Computed properties of InB5N6 (R32)

InB5N6 was modelled from AlB5N6 (R32; itself made from BN by substitution) by replacing Al by In.

Method
We optimised the atoms and lattice with plane-wave PBE+D3(BJ) in VASP, keeping the symmetry. We then ran the hybrid HSE06@PBE (GPAW) on the result.

Computing times, on virtual CPUs of a shared server
Method | k-points | One run
PBE+D3(BJ) (VASP) | 9×9×9 | not given
HSE06@PBE (GPAW) | 5×5×5 | 9.4 min on 8 CPUs
One run is the wall time to compute the 12-atom cell from scratch, at fixed geometry with those k-points, plus any analysis of its bands, orbitals and charges, which differs between methods.

A machine-learned potential finds that this structure, once disturbed, distorts and gains at least 88 meV per atom. In PBE+D3(BJ), the conduction edge lies off the points of symmetry and was only roughly located, which at times puts the electron mass 10% or more off.

Structure
Trigonal, R32 (No. 155, hexagonal axes), with a = 4.651 Å, c = 19.364 Å
B 6c (0, 0, 1/3), 9e (0, 0.3331, 1/2)
N 9d (0, 0.4171, 0), 9e (0, 0.6661, 1/2)
In 3a (0, 0, 0)

In has 3 N at 1.94 Å; B has 3 N at 1.40 to 1.55 Å.

Properties
Method | Band gap (eV) | Formation energy (eV/atom) | Volume per atom (Å³) | Harmonic-mean electron mass (m_e)
PBE+D3(BJ) | 3.10 | −0.717 | 10.07 | 0.999
HSE06@PBE | 4.54 | n/a | n/a | n/a

In PBE+D3(BJ) the gap is indirect; the valence edge is mainly N p; the conduction edge is mainly B p. The tight-binding model GFN1-xTB has no result, as it relaxes the crystal to another structure.